Relaxed structures: Cd2ZnTe3

One point defect at a time was put into Cd2ZnTe3: Cd vacancy (site 1 of 2); Cd vacancy (site 2 of 2); Te vacancy (next to 4 Cd). The perfect cell has 24 atoms. Its lattice was held, and the atoms relaxed.

A neutral Cd vacancy (site 1 of 2) in Cd2ZnTe3 (P3m1), 24-atom cell, spin-polarized, relaxed in PBE (GPAW):
{"group": "P3m1", "cell": {"a": 9.119, "c": 11.211}, "sites": [["Cd", "1c", "2/3", "1/3", 0.6605], ["Cd", "3d", 0.0118, 0.5059, 0.0002], ["Cd", "3d", 0.1666, 0.3333, 0.6725], ["Te", "1a", 0, 0, 0.2492], ["Te", "1b", "1/3", "2/3", 0.5745], ["Te", "1c", "2/3", "1/3", 0.9154], ["Te", "3d", 0.1527, 0.3053, 0.9233], ["Te", "3d", 0.3301, 0.165, 0.5698], ["Te", "3d", 0.5, 0.0001, 0.2596], ["Zn", "1b", "1/3", "2/3", 0.3323], ["Zn", "3d", 0.3244, 0.1622, 0.328]]}

A neutral Cd vacancy (site 2 of 2) in Cd2ZnTe3 (P3m1), 24-atom cell, spin-polarized, relaxed in PBE (GPAW):
{"group": "P3m1", "cell": {"a": 9.119, "c": 11.211}, "sites": [["Cd", "1b", "1/3", "2/3", 0.009], ["Cd", "3d", 0.0122, 0.5061, 0.6554], ["Cd", "3d", 0.32, 0.16, 0.0046], ["Te", "1a", 0, 0, 0.8939], ["Te", "1b", "1/3", "2/3", 0.2662], ["Te", "1c", "2/3", "1/3", 0.5719], ["Te", "3d", 0.1531, 0.3062, 0.5781], ["Te", "3d", 0.3318, 0.1659, 0.2613], ["Te", "3d", 0.5007, 0.0013, 0.9136], ["Zn", "1c", "2/3", "1/3", 0.3323], ["Zn", "3d", 0.1665, 0.333, 0.3418]]}

A neutral Te vacancy (next to 4 Cd) in Cd2ZnTe3 (P3m1), 24-atom cell, relaxed in PBE (GPAW):
23
Lattice="9.1195 0 0 -4.5597 7.8977 0 0 0 11.2113" pbc="T T T"
Cd 4.445 0.261 0.011
Cd -1.045 3.848 0.099
Cd 4.536 7.295 0.283
Te 4.533 0.013 2.896
Te -2.263 3.955 2.854
Te 2.243 3.967 2.894
Te 9.098 0.025 3.012
Zn 2.323 1.372 3.718
Zn 6.752 1.375 3.716
Zn 4.544 5.228 3.68
Zn -0.025 5.264 3.738
Te 2.293 1.301 6.424
Te 6.681 1.353 6.431
Te 4.533 5.232 6.376
Te -0.012 5.417 6.426
Cd -0.058 2.691 6.82
Cd -2.392 6.568 7.503
Cd 2.364 6.625 7.482
Cd 4.444 2.706 7.678
Te -2.214 6.445 10.319
Te 2.135 6.615 10.298
Te 4.425 2.933 10.448
Cd 1.747 3.739 11.138
